Computed properties of TaPCl (Cm)

The starting structure is that of TaTe2 (C2/m), with Te replaced by equal parts of P and Cl in one ordered arrangement.

Method
The geometry is from r2SCAN+D3(BJ) (VASP, 450 eV cutoff) under symmetry constraints. Single-point runs followed with the hybrid HSE06+D3(BJ) (VASP). Values from rev-vdW-DF2 (VASP) follow a separate relaxation.

Computing times, on virtual CPUs of a shared AMD EPYC server
Method | k-points | One run
r2SCAN+D3(BJ) (VASP) | 10×10×5 | not given
r2SCAN+D3(BJ) (GPAW) | 10×10×5 | 11 min on 8 CPUs
rev-vdW-DF2 (VASP) | 10×10×5 | not given
MS0 (VASP) | 10×10×5 | not given
r2SCAN (VASP) | 10×10×5 | not given
HSE06+D3(BJ) (VASP) | 10×10×6 | not given
One run is the wall time to compute the 9-atom cell from scratch, at fixed geometry with those k-points, plus any analysis of its bands, orbitals and charges, which differs between methods. HSE06+D3(BJ) (VASP) takes its exact exchange from every second k-point along each axis.

The formation energy's elemental references include orthorhombic P. HSE06+D3(BJ) tends to make a metal's bands too wide and its moments too large, so a GGA is often nearer to measurement. The density of states is a broadened average over interpolated bands, and can be 20% or more from the value at the Fermi level itself.

Properties
Method | Formation energy (eV/atom) | Volume per atom (Å³) | Density of states at E_F (states/eV per atom)
r2SCAN+D3(BJ) | −0.731 | 18.89 | 0.27
HSE06+D3(BJ) | n/a | n/a | 0.16
rev-vdW-DF2 | −0.677 | 18.95 | 0.37

It has no band gap in r2SCAN+D3(BJ), and the states at the Fermi level are mainly Ta d. It has none in HSE06+D3(BJ) either.

Stability
At 0 K, local-orbital vdW-DF-C09 in the program SIESTA finds no imaginary vibration at the zone centre.

Structure
data_TaPCl
_symmetry_space_group_name_H-M 'Cm'
_symmetry_Int_Tables_number 8
_cell_length_a 16.345
_cell_length_b 3.322
_cell_length_c 6.594
_cell_angle_alpha 90
_cell_angle_beta 108.26
_cell_angle_gamma 90
loop_
_atom_site_label
_atom_site_fract_x
_atom_site_fract_y
_atom_site_fract_z
P1 0.7423 0 0.6952
P2 0.0474 0 0.4195
P3 0.9523 0 0.5972
Cl1 0.3977 0 0.0595
Cl2 0.6066 0 0.9382
Cl3 0.2566 0 0.2756
Ta1 0.0066 0 0.015
Ta2 0.3533 0 0.6701
Ta3 0.6373 0 0.3298